Relaxed structures: Cd3ZnSe2Te2

In Cd3ZnSe2Te2, every Zn atom was replaced by Mg or Hg. Each began in the structure of Cd3ZnSe2Te2, and the atoms and the lattice relaxed within its symmetry.

Cd3ZnSe2Te2 (P3m1), relaxed in r2SCAN (our DFT code):
{"group": "P3m1", "cell": {"a": 4.403, "c": 14.458}, "sites": [["Cd", "1a", 0, 0, 0.2505], ["Cd", "1c", "2/3", "1/3", 0.0095], ["Cd", "1c", "2/3", "1/3", 0.4932], ["Se", "1a", 0, 0, 0.4345], ["Se", "1c", "2/3", "1/3", 0.1926], ["Te", "1a", 0, 0, 0.9316], ["Te", "1c", "2/3", "1/3", 0.6899], ["Zn", "1a", 0, 0, 0.7481]]}

Cd3ZnSe2Te2 (P3m1), relaxed in PBEsol (our DFT code):
{"group": "P3m1", "cell": {"a": 4.363, "c": 14.329}, "sites": [["Cd", "1a", 0, 0, 0.2505], ["Cd", "1c", "2/3", "1/3", 0.0095], ["Cd", "1c", "2/3", "1/3", 0.4934], ["Se", "1a", 0, 0, 0.4346], ["Se", "1c", "2/3", "1/3", 0.1926], ["Te", "1a", 0, 0, 0.9316], ["Te", "1c", "2/3", "1/3", 0.6899], ["Zn", "1a", 0, 0, 0.748]]}

Cd3ZnSe2Te2 (P3m1), relaxed in LDA (VASP):
{"group": "P3m1", "cell": {"a": 4.319, "c": 14.198}, "sites": [["Cd", "1a", 0, 0, 0.2506], ["Cd", "1c", "2/3", "1/3", 0.0095], ["Cd", "1c", "2/3", "1/3", 0.4937], ["Se", "1a", 0, 0, 0.4347], ["Se", "1c", "2/3", "1/3", 0.1925], ["Te", "1a", 0, 0, 0.9313], ["Te", "1c", "2/3", "1/3", 0.6899], ["Zn", "1a", 0, 0, 0.7478]]}

Cd3ZnSe2Te2 (P3m1), relaxed in vdW-DF2 (VASP):
{"group": "P3m1", "cell": {"a": 4.571, "c": 15.07}, "sites": [["Cd", "1a", 0, 0, 0.2508], ["Cd", "1c", "2/3", "1/3", 0.0095], ["Cd", "1c", "2/3", "1/3", 0.4934], ["Se", "1a", 0, 0, 0.4341], ["Se", "1c", "2/3", "1/3", 0.1921], ["Te", "1a", 0, 0, 0.932], ["Te", "1c", "2/3", "1/3", 0.6895], ["Zn", "1a", 0, 0, 0.7486]]}

Cd3MgSe2Te2 (P3m1), relaxed in LDA (VASP):
{"group": "P3m1", "cell": {"a": 4.388, "c": 14.374}, "sites": [["Cd", "1a", 0, 0, 0.2498], ["Cd", "1c", "2/3", "1/3", 0.0151], ["Cd", "1c", "2/3", "1/3", 0.4863], ["Mg", "1a", 0, 0, 0.749], ["Se", "1a", 0, 0, 0.4321], ["Se", "1c", "2/3", "1/3", 0.1965], ["Te", "1a", 0, 0, 0.9413], ["Te", "1c", "2/3", "1/3", 0.6799]]}

Cd3HgSe2Te2 (P3m1), relaxed in LDA (VASP):
{"group": "P3m1", "cell": {"a": 4.408, "c": 14.403}, "sites": [["Cd", "1a", 0, 0, 0.2493], ["Cd", "1c", "2/3", "1/3", 0.0157], ["Cd", "1c", "2/3", "1/3", 0.4836], ["Hg", "1a", 0, 0, 0.7515], ["Se", "1a", 0, 0, 0.4314], ["Se", "1c", "2/3", "1/3", 0.197], ["Te", "1a", 0, 0, 0.944], ["Te", "1c", "2/3", "1/3", 0.6777]]}

Cd3HgSe2Te2 (P3m1), relaxed in vdW-DF2 (VASP):
{"group": "P3m1", "cell": {"a": 4.669, "c": 15.338}, "sites": [["Cd", "1a", 0, 0, 0.2499], ["Cd", "1c", "2/3", "1/3", 0.016], ["Cd", "1c", "2/3", "1/3", 0.4835], ["Hg", "1a", 0, 0, 0.7522], ["Se", "1a", 0, 0, 0.4304], ["Se", "1c", "2/3", "1/3", 0.1963], ["Te", "1a", 0, 0, 0.9451], ["Te", "1c", "2/3", "1/3", 0.6765]]}
